Crystal record: In3GaAsSb3 (Cm)

The starting structure is that of InSb (F-43m), with 1/4 of the Sb replaced by As and 1/4 of the In replaced by Ga in one ordered arrangement.

We optimised the atoms and lattice with plane-wave PBEsol in VASP, keeping the symmetry. We then ran mBJ (VASP) on the result. For comparison we relaxed it with the machine-learned potential PET-OMat-S.

Computing times, on virtual CPUs of a shared server
Method | k-points | One run
PBEsol (VASP) | 6×6×3 | 5.7 min on 1 CPU
mBJ (VASP) | 6×6×3 | 2.7 min on 4 CPUs
PET-OMat-S | n/a | under 1 s on 1 CPU
One run is the wall time to compute the 8-atom cell from scratch, at fixed geometry with those k-points, plus any analysis of its bands, orbitals and charges, which differs between methods.

The crystal is monoclinic (Cm). Its primitive cell in POSCAR format:
In3GaAsSb3
1.0
-7.3708 -2.2315 0
-7.3708 2.2315 0
1.3481 0 -7.6311
Ga As In Sb
1 1 3 3
Direct
0.2405 0.2405 0.7483
0.0705 0.0705 0.6891
0.0002 0.0002 0.9814
0.5068 0.5068 0.5192
0.7534 0.7534 0.2497
0.3127 0.3127 0.4574
0.8055 0.8055 0.9175
0.5604 0.5604 0.1873

Ga has 1 As at 2.47 and 3 Sb at 2.65 to 2.68 Å.

At 0 K, PET-OMat-S finds no imaginary vibration in a supercell of 64 atoms.

Property | Method and value
Band gap (eV) | PBEsol gives 0.00, mBJ gives 0.38
Formation energy (eV/atom) | PBEsol gives −0.104, PET-OMat-S gives −0.142
Volume per atom (Å³) | PBEsol gives 31.38, PET-OMat-S gives 33.01
Bulk modulus (GPa) | PET-OMat-S gives 41
Harmonic-mean electron mass (m_e) | mBJ gives 0.033
Harmonic-mean hole mass (m_e) | mBJ gives 0.07

It has no band gap in PBEsol.